Relaxed structures: GdTl9Te6

In GdTl9Te6, one Tl atom in 18 (9-fold site) was replaced by Zn, Cd or Hg. All runs used one cell of 32 atoms, in which the atoms and the lattice relaxed.

GdTl9Te6 (I4/m), spin-polarized, relaxed in PBEsol:
{"group": "I4/m", "cell": {"a": 8.783, "c": 13.024}, "sites": [["Gd", "2b", 0, 0, 0.5], ["Te", "4e", 0, 0, 0.2623], ["Te", "8h", 0.1496, 0.3268, 0.5], ["Tl", "2a", 0, 0, 0], ["Tl", "16i", 0.1372, 0.3439, 0.16]]}

GdTl9Te6 (I4/m), spin-polarized, relaxed in r2SCAN:
{"group": "I4/m", "cell": {"a": 8.988, "c": 13.381}, "sites": [["Gd", "2b", 0, 0, 0.5], ["Te", "4e", 0, 0, 0.2655], ["Te", "8h", 0.1514, 0.3213, 0.5], ["Tl", "2a", 0, 0, 0], ["Tl", "16i", 0.1416, 0.3478, 0.1585]]}

Zn substituting for Tl (9-fold site) in GdTl9Te6 (I4/m), 1 in 18, spin-polarized, relaxed in PBEsol:
32
Lattice="-8.7797 -0.0718 -0.0357 -0.0715 -8.7666 0.0487 0.0536 -0.0737 12.9929" pbc="T T T"
Te -7.267 -3.218 0.049
Te -3.093 -1.516 0.036
Tl -8.841 -8.819 0.248
Te -5.896 -7.147 0.201
Zn -6.766 -5.181 1.906
Tl -1.202 -3.218 2.107
Tl -5.701 -1.345 2.112
Tl -3.213 -7.492 2.159
Te -4.37 -4.369 2.966
Te -0.073 -0.205 3.543
Tl -6.225 -7.305 4.014
Tl -1.115 -5.888 4.328
Tl -7.526 -3.371 4.458
Tl -3.2 -1.289 4.465
Tl -4.413 -4.518 6.339
Te -2.897 -7.503 6.515
Te -1.383 -2.957 6.543
Te -5.91 -1.419 6.466
Te -7.531 -6.064 6.602
Gd -0.013 -0.107 6.638
Tl -5.526 -7.508 8.553
Tl -1.458 -5.605 8.622
Tl -7.397 -3.3 8.564
Tl -3.288 -1.499 8.551
Te -0.005 -0.074 9.728
Te -4.422 -4.445 9.797
Tl -7.629 -5.955 10.864
Tl -1.146 -3.025 10.918
Tl -3.005 -7.752 10.963
Tl -5.747 -1.244 10.997
Gd -4.228 -4.493 12.828
Te -1.479 -5.852 13.008

Zn substituting for Tl (9-fold site) in GdTl9Te6 (I4/m), 1 in 18, spin-polarized, relaxed in r2SCAN:
32
Lattice="-9.0495 -0.0618 -0.0365 -0.0619 -8.9893 0.064 0.0556 -0.0966 13.3023" pbc="T T T"
Te -3.16 -1.595 0.013
Te -6.03 -7.274 0.142
Te -7.446 -3.268 0.098
Tl -9.096 -8.964 0.406
Zn -6.892 -5.321 1.872
Tl -1.3 -3.35 2.124
Tl -3.368 -7.616 2.173
Tl -5.778 -1.407 2.171
Te -4.531 -4.439 2.954
Te -0.085 -0.211 3.723
Tl -6.536 -7.423 4.004
Tl -1.167 -6.089 4.52
Tl -7.82 -3.409 4.571
Tl -3.264 -1.23 4.656
Tl -4.535 -4.687 6.404
Te -1.441 -2.975 6.728
Te -6.157 -1.544 6.671
Te -2.878 -7.708 6.794
Te -7.73 -6.292 6.768
Gd 0.026 -0.132 6.866
Tl -5.647 -7.714 8.741
Tl -1.506 -5.65 8.82
Tl -7.559 -3.493 8.767
Tl -3.467 -1.629 8.75
Te -4.567 -4.589 10.014
Te -8.989 -0.179 9.958
Tl -2.978 -8.041 11.171
Tl -7.929 -6.156 11.168
Tl -1.074 -3.049 11.22
Tl -5.965 -1.243 11.294
Gd -4.383 -4.583 13.063
Te -1.636 -6.017 13.285

Cd substituting for Tl (9-fold site) in GdTl9Te6 (I4/m), 1 in 18, spin-polarized, relaxed in PBEsol:
32
Lattice="-8.8103 -0.0141 -0.0449 -0.014 -8.7351 0.0105 0.0685 -0.0155 13.0007" pbc="T T T"
Te -1.509 -5.708 0.02
Te -3.132 -1.507 0.084
Te -5.847 -7.184 0.152
Gd -4.407 -4.4 0.197
Te -7.266 -3.176 0.153
Cd -7.903 -5.884 1.843
Tl -3 -7.584 2.115
Tl -5.849 -1.138 2.146
Tl -1.127 -2.895 2.214
Te -8.748 -8.529 3.16
Te -4.216 -4.344 3.265
Tl -7.216 -3.509 4.14
Tl -5.634 -7.18 4.256
Tl -1.276 -5.513 4.441
Tl -3.255 -1.333 4.435
Gd -8.772 -8.736 6.289
Te -5.939 -1.361 6.32
Te -1.27 -2.821 6.43
Te -2.86 -7.425 6.452
Te -7.442 -5.865 6.506
Tl -4.342 -4.372 6.71
Tl -5.668 -7.622 8.482
Tl -7.532 -3.026 8.489
Tl -3.018 -1.249 8.52
Tl -1.256 -5.694 8.582
Te -0.013 -8.715 9.433
Te -4.341 -4.384 10.1
Tl -7.367 -5.646 10.842
Tl -3.124 -7.505 10.963
Tl -1.32 -3.147 10.963
Tl -5.642 -1.394 11.012
Tl 0.046 -0.093 12.759

Cd substituting for Tl (9-fold site) in GdTl9Te6 (I4/m), 1 in 18, spin-polarized, relaxed in r2SCAN:
32
Lattice="-9.0498 -0.0194 -0.0528 -0.0194 -8.9802 0.0179 0.0804 -0.0265 13.3345" pbc="T T T"
Te -1.631 -5.904 0.042
Te -3.182 -1.622 0.12
Te -6.034 -7.297 0.202
Te -7.414 -3.242 0.199
Gd -4.533 -4.503 0.296
Cd -8.231 -6.088 1.84
Tl -3.036 -7.872 2.173
Tl -6.065 -1.082 2.182
Tl -1.089 -2.907 2.311
Te -8.99 -8.738 3.211
Te -4.33 -4.487 3.384
Tl -7.349 -3.686 4.189
Tl -5.706 -7.361 4.387
Tl -1.325 -5.613 4.576
Tl -3.442 -1.419 4.57
Gd -9.006 -8.994 6.371
Te -6.175 -1.438 6.458
Te -2.863 -7.631 6.604
Te -7.624 -6.11 6.626
Te -1.329 -2.825 6.55
Tl -4.444 -4.504 6.99
Tl -5.885 -7.937 8.644
Tl -7.835 -3.103 8.629
Tl -2.987 -1.193 8.721
Tl -1.187 -5.964 8.79
Te 0.017 -8.977 9.579
Te -4.45 -4.528 10.475
Tl -7.484 -5.718 11.177
Tl -3.328 -7.644 11.282
Tl -1.419 -3.336 11.275
Tl -5.694 -1.524 11.331
Tl 0.052 -0.1 12.96

Hg substituting for Tl (9-fold site) in GdTl9Te6 (I4/m), 1 in 18, spin-polarized, relaxed in PBEsol:
32
Lattice="-8.7461 0.0029 -0.0238 0.0028 -8.7165 0.0178 0.0358 -0.0267 13.0362" pbc="T T T"
Te -5.707 -7.226 0.031
Gd -4.429 -4.361 0.031
Te -3.073 -1.479 0.036
Tl -0.011 -8.653 0.069
Tl -3.022 -7.477 2.101
Hg -7.479 -5.674 2.075
Tl -1.196 -3.08 2.085
Tl -5.734 -1.221 2.091
Te -4.286 -4.333 3.126
Te 0.006 -0.06 3.428
Tl -5.714 -7.27 4.29
Tl -1.182 -5.672 4.379
Tl -7.318 -3.266 4.368
Tl -3.136 -1.327 4.425
Te -2.836 -7.427 6.516
Te -7.422 -5.872 6.547
Tl -4.326 -4.392 6.519
Te -1.295 -2.892 6.505
Te -5.848 -1.315 6.48
Gd 0.016 -0.045 6.534
Tl -5.543 -7.417 8.579
Tl -1.338 -5.596 8.627
Tl -7.368 -3.137 8.579
Tl -3.129 -1.355 8.57
Te 0.024 -8.729 9.651
Te -4.364 -4.372 9.968
Tl -5.696 -1.23 10.948
Tl -3.014 -7.524 10.974
Tl -7.484 -5.714 10.953
Tl -1.223 -3.005 10.971
Te -1.506 -5.658 13.022
Te -7.23 -3.045 13.015

Hg substituting for Tl (9-fold site) in GdTl9Te6 (I4/m), 1 in 18, spin-polarized, relaxed in r2SCAN:
32
Lattice="-8.99 0.0184 -0.0299 0.0182 -8.9029 0.0232 0.0449 -0.0347 13.3777" pbc="T T T"
Te -5.857 -7.309 0.035
Gd -4.547 -4.419 0.045
Te -7.398 -3.044 -0.018
Te -3.133 -1.542 0.042
Tl -0.001 -8.824 0.066
Tl -3.109 -7.597 2.141
Tl -1.244 -3.188 2.117
Tl -5.875 -1.225 2.112
Hg -7.688 -5.829 2.169
Te -4.403 -4.412 3.182
Te -8.97 -0.048 3.508
Tl -5.863 -7.437 4.424
Tl -1.198 -5.797 4.54
Tl -7.51 -3.322 4.466
Tl -3.201 -1.345 4.551
Te -6.064 -1.368 6.64
Te -2.828 -7.587 6.701
Te -7.604 -6.032 6.701
Tl -4.422 -4.488 6.713
Te -1.342 -2.906 6.677
Gd -8.955 -0.039 6.655
Tl -5.718 -7.625 8.757
Tl -1.314 -5.765 8.837
Tl -7.608 -3.166 8.78
Tl -3.15 -1.337 8.776
Te -8.95 -0.01 9.792
Te -4.495 -4.465 10.284
Tl -3.121 -7.64 11.273
Tl -7.63 -5.785 11.265
Tl -1.299 -3.116 11.28
Tl -5.823 -1.26 11.26
Te -1.608 -5.789 13.358
